Relaxed structures from a DFT study of interstitial Ni in ZnO (P63mc)

They can include metastable forms and reference structures, such as a clean host or a free molecule. Learned potentials proposed many of the starting structures, and made any amorphous part.

A periodic cell (NiO36Zn36, charge +2, net moment 2 μB), relaxed in DD-RSH-CAM:
73
Lattice="9.7064 0 0 4.8532 8.406 0 0 0 10.4233" pbc="T T T"
Zn 3.25 1.858 0.021
Zn 6.483 1.855 0.023
Zn 8.082 4.648 0.011
Zn 11.346 4.648 0.011
Zn 4.864 4.66 0.023
Zn 9.714 7.476 0.011
Ni 4.853 8.387 0.88
O 9.711 1.743 1.902
O 6.38 7.512 1.903
O 13.039 7.51 1.902
O 3.248 1.857 1.99
O 6.47 1.856 1.991
O 4.859 4.647 1.991
O 8.09 4.653 1.98
O 11.33 4.652 1.98
O 9.71 7.457 1.979
Zn 4.858 0.927 2.628
Zn 3.248 3.716 2.628
Zn 6.466 3.715 2.63
Zn 9.709 3.708 2.594
Zn 8.082 6.527 2.595
Zn 11.338 6.527 2.595
Zn 1.708 0.967 2.726
Zn 8.006 0.965 2.73
Zn 4.855 6.424 2.731
O 4.863 0.939 4.595
O 3.26 3.716 4.595
O 6.465 3.715 4.598
O 9.714 3.695 4.553
O 8.073 6.539 4.553
O 11.357 6.539 4.554
O 1.629 0.923 4.652
O 8.096 0.922 4.655
O 4.862 6.524 4.655
Zn 8.091 4.654 5.158
Zn 11.34 4.653 5.156
Zn 9.715 7.468 5.156
Zn 3.261 1.866 5.267
Zn 6.464 1.865 5.27
Zn 9.716 1.861 5.271
Zn 4.863 4.64 5.27
Zn 6.485 7.458 5.272
Zn 12.945 7.457 5.274
O 8.078 4.646 7.132
O 11.346 4.644 7.13
O 9.711 7.477 7.13
O 3.232 1.848 7.248
O 6.491 1.846 7.252
O 9.713 1.857 7.262
O 4.861 4.671 7.252
O 6.481 7.456 7.263
O 12.943 7.454 7.267
Zn 9.711 3.772 7.722
Zn 8.139 6.496 7.722
Zn 11.281 6.495 7.717
Zn 1.623 0.919 7.841
Zn 4.86 0.91 7.826
Zn 8.1 0.918 7.845
Zn 3.234 3.727 7.826
Zn 6.484 3.725 7.827
Zn 4.861 6.528 7.845
O 9.713 3.858 9.711
O 8.213 6.455 9.711
O 11.209 6.453 9.707
O 4.865 0.921 9.816
O 3.245 3.726 9.816
O 6.479 3.722 9.816
O 1.541 0.872 9.908
O 8.195 0.863 9.918
O 4.861 6.637 9.917
Zn 6.701 7.343 10.249
Zn 12.728 7.329 10.233
Zn 9.725 2.106 10.251

A periodic cell (NiO36Zn36, charge +1, net moment 1 μB), relaxed in DD-RSH-CAM:
73
Lattice="9.7064 0 0 4.8532 8.406 0 0 0 10.4233" pbc="T T T"
Ni 0.657 0.37 1.754
O 9.496 1.934 1.815
O 6.424 7.24 1.808
O 6.451 1.882 1.943
O 4.859 4.639 1.942
O 8.082 4.662 1.948
O 3.357 1.936 1.957
O 11.31 4.654 1.965
O 9.687 7.464 1.965
O 12.933 7.463 1.971
Zn 4.92 0.91 2.576
Zn 7.958 0.929 2.637
Zn 6.473 3.733 2.576
Zn 9.683 3.741 2.573
Zn 3.251 3.802 2.576
Zn 4.785 6.421 2.637
Zn 8.084 6.51 2.572
Zn 11.296 6.519 2.579
Zn 2.153 1.245 3.163
O 9.707 3.708 4.546
O 8.067 6.549 4.546
O 11.308 6.527 4.55
O 4.829 0.942 4.563
O 8.078 0.932 4.585
O 3.231 3.708 4.563
O 6.462 3.728 4.552
O 4.848 6.527 4.585
O 1.689 0.974 4.914
Zn 6.461 1.875 5.205
Zn 4.856 4.655 5.204
Zn 8.084 4.666 5.155
Zn 11.318 4.662 5.184
Zn 9.698 7.469 5.183
Zn 12.918 7.457 5.187
Zn 9.66 1.882 5.261
Zn 6.462 7.423 5.26
Zn 3.38 1.949 5.426
O 8.073 4.658 7.123
O 12.916 7.455 7.148
O 6.443 1.862 7.167
O 9.675 1.869 7.225
O 4.836 4.644 7.166
O 11.324 4.664 7.155
O 6.458 7.44 7.224
O 9.704 7.471 7.154
O 3.259 1.879 7.329
Zn 1.603 0.923 7.776
Zn 8.046 0.905 7.768
Zn 6.466 3.73 7.786
Zn 9.693 3.763 7.76
Zn 4.809 6.511 7.766
Zn 8.108 6.508 7.759
Zn 11.308 6.526 7.794
Zn 4.875 0.9 7.86
Zn 3.22 3.768 7.86
O 8.036 0.909 9.735
O 9.7 3.783 9.73
O 4.805 6.5 9.732
O 8.13 6.504 9.729
O 1.58 0.909 9.777
O 4.838 0.917 9.82
O 3.215 3.727 9.82
O 6.468 3.732 9.762
O 11.318 6.532 9.773
Zn 9.628 1.924 10.195
Zn 6.482 7.37 10.19
Zn 3.205 1.848 10.383
Zn 6.456 1.871 10.389
Zn 4.85 4.652 10.389
Zn 8.077 4.661 10.396
Zn 11.312 4.675 10.403
Zn 9.707 7.456 10.403
Zn 12.928 7.462 10.386

A periodic cell (NiO36Zn36), relaxed in DD-RSH-CAM:
73
Lattice="9.7064 0 0 4.8532 8.406 0 0 0 10.4233" pbc="T T T"
Zn 3.214 1.854 -0.001
Ni 0.612 0.341 1.785
O 9.459 1.918 1.791
O 6.39 7.21 1.779
O 6.473 1.87 1.961
O 3.416 1.97 1.983
O 11.291 4.626 1.967
O 4.857 4.664 1.96
O 8.079 4.66 1.953
O 12.839 7.41 1.962
O 9.654 7.461 1.967
Zn 4.933 0.906 2.59
Zn 7.997 0.881 2.634
Zn 6.465 3.729 2.573
Zn 9.668 3.694 2.562
Zn 3.252 3.815 2.591
Zn 4.763 6.477 2.635
Zn 8.034 6.521 2.561
Zn 11.237 6.485 2.589
Zn 2.101 1.212 3.088
O 9.7 3.705 4.546
O 8.061 6.545 4.544
O 4.863 0.934 4.576
O 8.076 0.92 4.599
O 3.242 3.741 4.577
O 6.465 3.729 4.557
O 4.837 6.531 4.599
O 11.287 6.514 4.565
O 1.736 1.002 4.923
Zn 6.479 1.877 5.211
Zn 9.684 1.86 5.225
Zn 11.311 4.649 5.193
Zn 4.868 4.669 5.21
Zn 8.085 4.666 5.157
Zn 12.903 7.447 5.187
Zn 6.455 7.455 5.222
Zn 9.683 7.468 5.192
Zn 3.4 1.961 5.386
O 8.077 4.66 7.131
O 12.909 7.451 7.15
O 6.455 1.87 7.175
O 9.679 1.868 7.194
O 4.849 4.651 7.174
O 11.325 4.66 7.166
O 6.461 7.445 7.191
O 9.701 7.474 7.164
O 3.295 1.9 7.298
Zn 1.632 0.94 7.72
Zn 8.062 0.908 7.764
Zn 6.47 3.733 7.803
Zn 9.693 3.747 7.768
Zn 4.82 6.524 7.76
Zn 8.094 6.517 7.764
Zn 11.304 6.524 7.802
Zn 4.883 0.91 7.867
Zn 3.232 3.77 7.867
O 1.633 0.941 9.69
O 8.047 0.905 9.72
O 9.698 3.765 9.733
O 4.806 6.512 9.716
O 8.113 6.512 9.729
O 4.853 0.923 9.827
O 3.227 3.738 9.827
O 6.469 3.733 9.778
O 11.306 6.526 9.774
Zn 9.677 1.884 10.23
Zn 6.471 7.433 10.222
Zn 6.481 1.866 10.41
Zn 4.857 4.678 10.41
Zn 8.084 4.666 10.402
Zn 11.31 4.665 10.407
Zn 9.697 7.459 10.407
Zn 12.928 7.462 10.396

A periodic cell (NiO36Zn36, charge +4, net moment 4 μB), relaxed in DD-RSH-CAM:
73
Lattice="9.7064 0 0 4.8532 8.406 0 0 0 10.4233" pbc="T T T"
Zn 3.236 1.869 0.028
Zn 6.498 1.875 0.035
Zn 4.859 4.693 0.027
Zn 8.096 4.676 0.021
Zn 9.717 7.465 0.028
Ni 4.86 8.397 0.856
O 9.716 1.759 1.897
O 6.381 7.524 1.896
O 13.037 7.521 1.901
O 3.239 1.871 1.992
O 6.46 1.873 1.997
O 4.834 4.668 1.998
O 8.082 4.668 1.982
O 11.305 4.677 1.965
O 9.704 7.472 1.98
Zn 3.211 3.743 2.475
Zn 4.849 0.935 2.595
Zn 6.454 3.743 2.585
Zn 9.695 3.713 2.564
Zn 8.069 6.544 2.586
Zn 11.339 6.553 2.569
Zn 1.696 0.968 2.715
Zn 8.017 0.976 2.694
Zn 4.857 6.452 2.724
O 9.717 3.701 4.536
O 11.364 6.563 4.534
O 1.613 0.935 4.647
O 4.845 0.948 4.584
O 8.084 0.947 4.632
O 3.353 3.666 4.565
O 6.42 3.739 4.579
O 8.066 6.545 4.551
O 4.852 6.558 4.653
Zn 6.449 1.875 5.105
Zn 8.069 4.664 5.124
Zn 9.702 7.477 5.117
Zn 11.146 4.788 5.194
Zn 3.239 1.76 5.292
Zn 9.702 1.861 5.261
Zn 4.959 4.756 5.339
Zn 6.482 7.475 5.27
Zn 12.947 7.494 5.268
O 8.085 4.634 7.098
O 11.371 4.639 7.091
O 9.729 7.464 7.099
O 3.231 1.859 7.248
O 9.702 1.869 7.247
O 6.667 1.965 7.189
O 4.86 4.697 7.276
O 6.493 7.472 7.261
O 12.946 7.463 7.254
Zn 9.719 3.773 7.724
Zn 8.132 6.477 7.702
Zn 11.31 6.497 7.729
Zn 4.608 0.738 7.928
Zn 1.59 0.928 7.859
Zn 8.213 0.851 7.931
Zn 3.247 3.738 7.855
Zn 6.493 3.862 7.899
Zn 4.864 6.564 7.874
O 9.707 3.876 9.69
O 8.224 6.472 9.68
O 11.21 6.468 9.693
O 4.878 0.932 9.804
O 3.245 3.736 9.828
O 6.479 3.745 9.836
O 1.541 0.886 9.901
O 8.199 0.874 9.929
O 4.861 6.661 9.919
Zn 9.735 2.14 10.284
Zn 6.713 7.345 10.251
Zn 12.714 7.326 10.289
Zn 11.333 4.665 10.414

A periodic cell (NiO36Zn36, charge +4, net moment 2 μB), relaxed in HSE06:
73
Lattice="9.7064 0 0 4.8532 8.406 0 0 0 10.4233" pbc="T T T"
Zn 3.24 1.874 0.021
Zn 6.479 1.87 0.02
Zn 4.857 4.681 0.021
Zn 8.075 4.662 0.011
Zn 11.346 4.662 0.007
Zn 9.712 7.493 0.01
Ni 4.858 8.402 0.869
O 9.714 1.76 1.909
O 6.389 7.524 1.907
O 13.037 7.523 1.908
O 3.253 1.875 1.988
O 6.466 1.875 1.987
O 4.86 4.656 1.989
O 8.091 4.667 1.977
O 11.333 4.668 1.976
O 9.712 7.478 1.973
Zn 4.86 0.945 2.618
Zn 3.248 3.734 2.618
Zn 6.47 3.732 2.618
Zn 9.714 3.722 2.578
Zn 8.079 6.547 2.582
Zn 11.343 6.546 2.582
Zn 1.708 0.982 2.716
Zn 8.012 0.982 2.716
Zn 4.859 6.442 2.718
O 9.714 3.708 4.549
O 8.091 0.936 4.65
O 4.861 0.951 4.595
O 3.262 3.725 4.595
O 6.461 3.724 4.597
O 8.074 6.547 4.552
O 11.354 6.549 4.55
O 1.631 0.935 4.65
O 4.862 6.532 4.652
Zn 8.091 4.666 5.145
Zn 11.334 4.668 5.147
Zn 9.713 7.474 5.143
Zn 3.255 1.875 5.262
Zn 6.463 1.872 5.263
Zn 9.711 1.868 5.261
Zn 4.86 4.659 5.265
Zn 6.48 7.471 5.263
Zn 12.944 7.47 5.262
O 8.07 4.655 7.117
O 11.34 4.657 7.118
O 9.705 7.492 7.116
O 3.227 1.86 7.238
O 6.482 1.858 7.242
O 9.708 1.871 7.246
O 4.855 4.681 7.242
O 6.477 7.467 7.25
O 12.939 7.468 7.25
Zn 9.706 3.779 7.722
Zn 8.126 6.51 7.718
Zn 11.283 6.512 7.716
Zn 4.848 0.919 7.831
Zn 3.225 3.737 7.829
Zn 6.475 3.735 7.831
Zn 1.612 0.93 7.852
Zn 8.096 0.929 7.853
Zn 4.852 6.544 7.857
O 9.707 3.879 9.696
O 8.219 6.466 9.693
O 11.203 6.469 9.693
O 4.859 0.94 9.803
O 3.243 3.738 9.804
O 6.472 3.737 9.804
O 1.542 0.89 9.899
O 8.176 0.887 9.902
O 4.859 6.641 9.907
Zn 9.713 2.128 10.258
Zn 12.717 7.345 10.257
Zn 6.707 7.351 10.253

A periodic cell (NiO36Zn36), relaxed in r2SCAN:
73
Lattice="9.7064 0 0 4.8532 8.406 0 0 0 10.4233" pbc="T T T"
Ni 0.575 0.319 1.782
O 9.445 1.96 1.801
O 6.424 7.176 1.785
O 12.807 7.393 1.948
O 6.479 1.871 1.958
O 3.411 1.967 1.966
O 11.294 4.623 1.968
O 4.86 4.672 1.958
O 8.088 4.664 1.958
O 9.655 7.465 1.967
Zn 4.935 0.901 2.594
Zn 8.01 0.86 2.625
Zn 6.468 3.733 2.565
Zn 9.678 3.707 2.576
Zn 3.25 3.818 2.595
Zn 4.753 6.504 2.624
Zn 8.053 6.523 2.573
Zn 11.222 6.475 2.598
Zn 2.086 1.201 3.067
O 6.467 3.732 4.545
O 9.708 3.715 4.55
O 8.074 6.547 4.547
O 4.865 0.929 4.571
O 8.078 0.917 4.589
O 3.24 3.745 4.573
O 4.836 6.536 4.588
O 11.286 6.512 4.57
O 1.724 0.995 4.906
Zn 6.481 1.88 5.205
Zn 9.674 1.867 5.213
Zn 4.871 4.673 5.204
Zn 8.089 4.669 5.156
Zn 11.318 4.651 5.206
Zn 6.457 7.443 5.209
Zn 12.902 7.447 5.189
Zn 9.689 7.471 5.205
Zn 3.411 1.967 5.378
O 8.075 4.657 7.128
O 6.451 1.872 7.169
O 9.676 1.865 7.183
O 4.848 4.648 7.167
O 11.326 4.657 7.174
O 6.458 7.442 7.179
O 12.905 7.45 7.152
O 9.7 7.476 7.172
O 3.293 1.899 7.297
Zn 1.628 0.935 7.709
Zn 8.057 0.908 7.763
Zn 6.468 3.733 7.805
Zn 9.691 3.742 7.77
Zn 4.818 6.521 7.76
Zn 8.091 6.515 7.767
Zn 11.299 6.521 7.813
Zn 4.886 0.908 7.873
Zn 3.233 3.773 7.873
O 1.641 0.948 9.677
O 8.049 0.904 9.723
O 9.699 3.759 9.738
O 4.806 6.516 9.718
O 8.108 6.516 9.734
O 4.855 0.926 9.833
O 3.232 3.738 9.833
O 6.472 3.735 9.778
O 11.304 6.524 9.78
Zn 9.687 1.87 10.249
Zn 6.464 7.452 10.237
Zn 3.209 1.85 10.42
Zn 6.487 1.87 10.414
Zn 4.864 4.683 10.413
Zn 8.088 4.668 10.413
Zn 11.31 4.665 10.416
Zn 9.696 7.458 10.415
Zn 12.929 7.463 10.404
